Cubic MgLa3Fe from first principles

The starting structure is a calculated one from the Alexandria database (agm002517783).

The geometry is from r2SCAN (VASP, 500 eV cutoff) under symmetry constraints. Values from the hybrid HSE06 (VASP), PBEsol (VASP) and the machine-learned potential MACE-MPA-0 follow a separate relaxation.

Computing times, on virtual CPUs of a shared Intel Xeon server
Method | k-points | One run
r2SCAN (VASP) | 8×8×8 | not given
PBEsol (VASP) | 8×8×8 | not given
rSCAN (VASP) | 8×8×8 | not given
r2SCAN-L (VASP) | 8×8×8 | not given
HSE06 (VASP) | 6×6×6 | not given
MACE-MPA-0 | n/a | under 1 s on 1 CPU
PBEsol+DMFT (w2dynamics) | 10×10×10 | 5 min on 8 CPUs
One run is the wall time to compute the 5-atom cell from scratch, at fixed geometry with those k-points, plus any analysis of its bands, orbitals and charges, which differs between methods. HSE06 (VASP) takes its exact exchange from every second k-point along each axis. DMFT's k-points and times are for primitive cells, which can have fewer atoms, and one run covers its bands and all the iterations of its loop.

A machine-learned potential finds that this structure, once disturbed, distorts and gains at least 16 meV per atom. The properties listed below are for a state with no moment on Fe. HSE06 tends to make a metal's bands too wide and its moments too large, so a GGA is often nearer to measurement. The density of states is a broadened average over interpolated bands, and can be 20% or more from the value at the Fermi level itself.

Property | Method and value
Formation energy (eV/atom) | r2SCAN gives 0.086, HSE06 gives 0.258, PBEsol gives −0.013, MACE-MPA-0 gives −0.020
Volume per atom (Å³) | r2SCAN gives 30.38, HSE06 gives 30.84, PBEsol gives 29.07, MACE-MPA-0 gives 31.13
Bulk modulus (GPa) | MACE-MPA-0 gives 44
Density of states at E_F (states/eV per atom) | r2SCAN gives 1.04, HSE06 gives 0.67, PBEsol gives 1.08

It has no band gap in r2SCAN. It has none in HSE06 either. r2SCAN in the program GPAW has no result, as it didn't converge within the allowed steps. Dynamical mean-field theory (PBEsol+DMFT in w2dynamics; U = 6.6 eV and J = 0.82 eV on Fe d; no 4f states) describes the paramagnet at 600 K. Such results depend on U and J. The paramagnet is a Fermi liquid. It has a mass enhancement of 1.1 and no large unscreened d moment.

At 0 K, MACE-MPA-0 finds it unstable, with imaginary vibration at the zone centre (down to 51i cm⁻¹). In r2SCAN it is unstable against its elements.

The crystal is cubic (Pm-3m). Its primitive cell in fractional coordinates:
a, b, c = 5.336, 5.336, 5.336 Å; α, β, γ = 90°, 90°, 90°
Mg 0 0 0
Fe 0.5 0.5 0.5
La 0 0.5 0.5
La 0.5 0 0.5
La 0.5 0.5 0